Relaxed structures: ZrWSiN

Hydrostatic pressure was applied to ZrWSiN. The atoms and the lattice relaxed at each pressure.

ZrWSiN (R3m), at 5 GPa, relaxed in LDA:
{"group": "R3m", "cell": {"a": 3.142, "c": 18.834}, "sites": [["N", "3a", 0, 0, 0.4936], ["Si", "3a", 0, 0, 0.0075], ["W", "3a", 0, 0, 0.7722], ["Zr", "3a", 0, 0, 0.2267]]}

ZrWSiN (R3m), at 10 GPa, relaxed in LDA:
{"group": "R3m", "cell": {"a": 3.117, "c": 18.749}, "sites": [["N", "3a", 0, 0, 0.4938], ["Si", "3a", 0, 0, 0.0072], ["W", "3a", 0, 0, 0.7719], ["Zr", "3a", 0, 0, 0.2271]]}

ZrWSiN (R3m), at 15 GPa, relaxed in LDA:
{"group": "R3m", "cell": {"a": 3.094, "c": 18.68}, "sites": [["N", "3a", 0, 0, 0.4939], ["Si", "3a", 0, 0, 0.007], ["W", "3a", 0, 0, 0.7716], ["Zr", "3a", 0, 0, 0.2275]]}

ZrWSiN (R3m), at 20 GPa, relaxed in LDA:
{"group": "R3m", "cell": {"a": 3.071, "c": 18.625}, "sites": [["N", "3a", 0, 0, 0.5059], ["Si", "3a", 0, 0, 0.9933], ["W", "3a", 0, 0, 0.2287], ["Zr", "3a", 0, 0, 0.7721]]}
